Computed properties of WVS3Te (P3m1)

WVS3Te was modelled from WMoS3Te (P3m1; itself made from MoS2 by substitution) by replacing Mo by V.

The geometry is from PBE+D3(BJ) (GPAW, 550 eV cutoff) under symmetry constraints. Single-point runs followed with r2SCAN+rVV10 (VASP).

Computing times, on virtual CPUs of a shared server
Method | k-points | One run
PBE+D3(BJ) (GPAW) | 13×13×3 | 2.5 min on 4 CPUs
r2SCAN+rVV10 (VASP) | 13×13×3 | not given
One run is the wall time to compute the 6-atom cell from scratch, at fixed geometry with those k-points, plus any analysis of its bands, orbitals and charges, which differs between methods.

The density of states is a broadened average over interpolated bands, and can be 20% or more from the value at the Fermi level itself. The formation energy's elemental references include the S8 molecule. Bulk WVS3Te was computed with parallel spins. At its relaxed geometry under PBE+D3(BJ), one antiparallel start ends about 15 meV per magnetic atom higher, and no other order was tried.

The crystal is trigonal (P3m1). Its primitive cell in POSCAR format:
WVS3Te
1.0
-1.6216 2.8088 0
-1.6216 -2.8088 0
0 0 12.0915
S V Te W
3 1 1 1
Direct
0.6667 0.3333 0.6352
0.6667 0.3333 0.8755
0.3333 0.6667 0.1079
0.3333 0.6667 0.7556
0.3333 0.6667 0.3943
0.6667 0.3333 0.2316

Property | PBE+D3(BJ) | r2SCAN+rVV10
Formation energy (eV/atom) | −0.722 | n/a
Spin moment per atom (μB) | 0.11 | 0.15
Volume per atom (Å³) | 18.36 | n/a
Density of states at E_F (states/eV per atom) | 0.42 | 0.27

It has no band gap in PBE+D3(BJ), and the states at the Fermi level are mainly V d.